Relaxed structures: Cu2O

One point defect at a time was put into Cu2O: O vacancy; Cu vacancy (4-fold site). The perfect cell has 24 atoms. Its lattice was held, and the atoms relaxed.

Cu2O (R-3m), relaxed in PBEsol (GPAW):
{"group": "R-3m", "cell": {"a": 6.344, "c": 10.259}, "sites": [["Cu", "3b", 0, 0, 0.5], ["Cu", "9e", 0, 0.5, 0], ["O", "6c", 0, 0, 0.3147]]}

A neutral O vacancy in Cu2O (R-3m), 24-atom cell, relaxed in PBEsol (GPAW):
{"group": "R3m", "cell": {"a": 12.688, "c": 10.259}, "sites": [["Cu", "3a", 0, 0, 0.4854], ["Cu", "9b", 0.0228, 0.5114, 0.5039], ["Cu", "9b", 0.065, 0.13, 0.6667], ["Cu", "9b", 0.1708, 0.0854, 0.3225], ["Cu", "18c", 0.0823, 0.4068, 0.6719], ["O", "3a", 0, 0, 0.3], ["O", "9b", 0.0076, 0.5038, 0.6849], ["O", "9b", 0.026, 0.513, 0.3236]]}

A neutral Cu vacancy (4-fold site) in Cu2O (R-3m), 24-atom cell, relaxed in PBEsol (GPAW):
{"group": "C2/m", "cell": {"a": 10.022, "b": 12.688, "c": 8.084, "beta": 111.94}, "sites": [["Cu", "2b", 0, 0.5, 0], ["Cu", "4f", 0.25, 0.25, 0.5], ["Cu", "4h", 0, 0.2485, 0.5], ["Cu", "4i", 0.2432, 0, 0.0018], ["Cu", "8j", 0.1255, 0.3741, 0.7496], ["Cu", "8j", 0.1258, 0.1204, 0.745], ["O", "4i", 0.0678, 0, 0.818], ["O", "4i", 0.0703, 0.5, 0.8178], ["O", "8j", 0.184, 0.2485, 0.6842]]}
